Relaxed structures: ScN

In ScN, every Sc atom was replaced by Ga or Th. Each began in the structure of ScN, and the atoms and the lattice relaxed within its symmetry.

ScN (Fm-3m), relaxed in TPSS (VASP):
{"group": "Fm-3m", "cell": {"a": 4.511}, "sites": [["N", "4b", 0, 0, 0.5], ["Sc", "4a", 0, 0, 0]]}

GaN (Fm-3m), relaxed in TPSS (VASP):
{"group": "Fm-3m", "cell": {"a": 4.252}, "sites": [["Ga", "4a", 0, 0, 0], ["N", "4b", 0, 0, 0.5]]}

ThN (Fm-3m), relaxed in r2SCAN (VASP):
{"group": "Fm-3m", "cell": {"a": 5.169}, "sites": [["N", "4b", 0, 0, 0.5], ["Th", "4a", 0, 0, 0]]}

ThN (Fm-3m), relaxed in PBEsol (VASP):
{"group": "Fm-3m", "cell": {"a": 5.127}, "sites": [["N", "4b", 0, 0, 0.5], ["Th", "4a", 0, 0, 0]]}

ThN (Fm-3m), relaxed in TPSS (VASP):
{"group": "Fm-3m", "cell": {"a": 5.171}, "sites": [["N", "4b", 0, 0, 0.5], ["Th", "4a", 0, 0, 0]]}

ThN (Fm-3m), held on the lattice of ScN, relaxed in r2SCAN (VASP):
{"group": "Fm-3m", "cell": {"a": 4.51}, "sites": [["N", "4b", 0, 0, 0.5], ["Th", "4a", 0, 0, 0]]}

ThN (Fm-3m), held on the lattice of ScN, relaxed in PBEsol (VASP):
{"group": "Fm-3m", "cell": {"a": 4.473}, "sites": [["N", "4b", 0, 0, 0.5], ["Th", "4a", 0, 0, 0]]}

ThN (Fm-3m), held on the lattice of ScN, relaxed in TPSS (VASP):
{"group": "Fm-3m", "cell": {"a": 4.511}, "sites": [["N", "4b", 0, 0, 0.5], ["Th", "4a", 0, 0, 0]]}
